Relaxed structures: WS2

Hydrostatic pressure was applied to WS2. The atoms and the lattice relaxed at each pressure.

WS2 (P-6m2), unstable to distortion according to a learned potential, relaxed in HSE06+D3 (VASP):
{"group": "P-6m2", "cell": {"a": 3.143, "c": 6.788}, "sites": [["S", "2h", "1/3", "2/3", 0.2295], ["W", "1a", 0, 0, 0]]}

WS2 (P-6m2), unstable to distortion according to a learned potential, relaxed in rVV10 (VASP):
{"group": "P-6m2", "cell": {"a": 3.214, "c": 6.734}, "sites": [["S", "2h", "1/3", "2/3", 0.2358], ["W", "1a", 0, 0, 0]]}

WS2 (P-6m2), unstable to distortion according to a learned potential, relaxed in r2SCAN+D3(BJ) (our DFT code):
{"group": "P-6m2", "cell": {"a": 3.166, "c": 6.765}, "sites": [["S", "2h", "1/3", "2/3", 0.2308], ["W", "1a", 0, 0, 0]]}

WS2 (P-6m2), unstable to distortion according to a learned potential, relaxed in LDA+SOC (our DFT code):
{"group": "P-6m2", "cell": {"a": 3.125, "c": 6.794}, "sites": [["S", "2h", "1/3", "2/3", 0.2298], ["W", "1a", 0, 0, 0]]}

WS2 (P-6m2), unstable to distortion according to a learned potential, relaxed in r2SCAN+rVV10 (VASP):
{"group": "P-6m2", "cell": {"a": 3.172, "c": 6.82}, "sites": [["S", "2h", "1/3", "2/3", 0.2293], ["W", "1a", 0, 0, 0]]}

WS2 (P-6m2), unstable to distortion according to a learned potential, relaxed in rev-vdW-DF2 (CP2K):
{"group": "P-6m2", "cell": {"a": 3.173, "c": 6.774}, "sites": [["S", "2h", "1/3", "2/3", 0.233], ["W", "1a", 0, 0, 0]]}

WS2 (P-6m2), at 1.5 GPa, relaxed in HSE06+D3 (VASP):
{"group": "P-6m2", "cell": {"a": 3.13, "c": 6.608}, "sites": [["S", "2h", "1/3", "2/3", 0.2359], ["W", "1a", 0, 0, 0]]}

WS2 (P-6m2), at 1.5 GPa, relaxed in rVV10 (VASP):
{"group": "P-6m2", "cell": {"a": 3.199, "c": 6.593}, "sites": [["S", "2h", "1/3", "2/3", 0.2411], ["W", "1a", 0, 0, 0]]}

WS2 (P-6m2), at 1.5 GPa, relaxed in r2SCAN+D3(BJ) (our DFT code):
{"group": "P-6m2", "cell": {"a": 3.153, "c": 6.599}, "sites": [["S", "2h", "1/3", "2/3", 0.2368], ["W", "1a", 0, 0, 0]]}

WS2 (P-6m2), at 1.5 GPa, relaxed in LDA+SOC (our DFT code):
{"group": "P-6m2", "cell": {"a": 3.112, "c": 6.568}, "sites": [["S", "2h", "1/3", "2/3", 0.238], ["W", "1a", 0, 0, 0]]}

WS2 (P-6m2), at 1.5 GPa, relaxed in r2SCAN+rVV10 (VASP):
{"group": "P-6m2", "cell": {"a": 3.158, "c": 6.631}, "sites": [["S", "2h", "1/3", "2/3", 0.2361], ["W", "1a", 0, 0, 0]]}

WS2 (P-6m2), at 1.5 GPa, relaxed in rev-vdW-DF2 (CP2K):
{"group": "P-6m2", "cell": {"a": 3.159, "c": 6.611}, "sites": [["S", "2h", "1/3", "2/3", 0.239], ["W", "1a", 0, 0, 0]]}

WS2 (P-6m2), at 3 GPa, relaxed in HSE06+D3 (VASP):
{"group": "P-6m2", "cell": {"a": 3.118, "c": 6.5}, "sites": [["S", "2h", "1/3", "2/3", 0.2401], ["W", "1a", 0, 0, 0]]}

WS2 (P-6m2), at 3 GPa, relaxed in rVV10 (VASP):
{"group": "P-6m2", "cell": {"a": 3.185, "c": 6.501}, "sites": [["S", "2h", "1/3", "2/3", 0.2447], ["W", "1a", 0, 0, 0]]}

WS2 (P-6m2), at 3 GPa, relaxed in r2SCAN+D3(BJ) (our DFT code):
{"group": "P-6m2", "cell": {"a": 3.14, "c": 6.495}, "sites": [["S", "2h", "1/3", "2/3", 0.2408], ["W", "1a", 0, 0, 0]]}

WS2 (P-6m2), at 3 GPa, relaxed in LDA+SOC (our DFT code):
{"group": "P-6m2", "cell": {"a": 3.1, "c": 6.451}, "sites": [["S", "2h", "1/3", "2/3", 0.2426], ["W", "1a", 0, 0, 0]]}

WS2 (P-6m2), at 3 GPa, relaxed in r2SCAN+rVV10 (VASP):
{"group": "P-6m2", "cell": {"a": 3.146, "c": 6.521}, "sites": [["S", "2h", "1/3", "2/3", 0.2403], ["W", "1a", 0, 0, 0]]}

WS2 (P-6m2), at 3 GPa, relaxed in rev-vdW-DF2 (CP2K):
{"group": "P-6m2", "cell": {"a": 3.146, "c": 6.509}, "sites": [["S", "2h", "1/3", "2/3", 0.243], ["W", "1a", 0, 0, 0]]}

WS2 (P-6m2), at 4.5 GPa, relaxed in HSE06+D3 (VASP):
{"group": "P-6m2", "cell": {"a": 3.107, "c": 6.422}, "sites": [["S", "2h", "1/3", "2/3", 0.2431], ["W", "1a", 0, 0, 0]]}

WS2 (P-6m2), at 4.5 GPa, relaxed in rVV10 (VASP):
{"group": "P-6m2", "cell": {"a": 3.172, "c": 6.431}, "sites": [["S", "2h", "1/3", "2/3", 0.2476], ["W", "1a", 0, 0, 0]]}

WS2 (P-6m2), at 4.5 GPa, relaxed in r2SCAN+D3(BJ) (our DFT code):
{"group": "P-6m2", "cell": {"a": 3.128, "c": 6.417}, "sites": [["S", "2h", "1/3", "2/3", 0.2439], ["W", "1a", 0, 0, 0]]}

WS2 (P-6m2), at 4.5 GPa, relaxed in LDA+SOC (our DFT code):
{"group": "P-6m2", "cell": {"a": 3.089, "c": 6.371}, "sites": [["S", "2h", "1/3", "2/3", 0.2459], ["W", "1a", 0, 0, 0]]}

WS2 (P-6m2), at 4.5 GPa, relaxed in r2SCAN+rVV10 (VASP):
{"group": "P-6m2", "cell": {"a": 3.134, "c": 6.44}, "sites": [["S", "2h", "1/3", "2/3", 0.2434], ["W", "1a", 0, 0, 0]]}

WS2 (P-6m2), at 4.5 GPa, relaxed in rev-vdW-DF2 (CP2K):
{"group": "P-6m2", "cell": {"a": 3.134, "c": 6.434}, "sites": [["S", "2h", "1/3", "2/3", 0.246], ["W", "1a", 0, 0, 0]]}
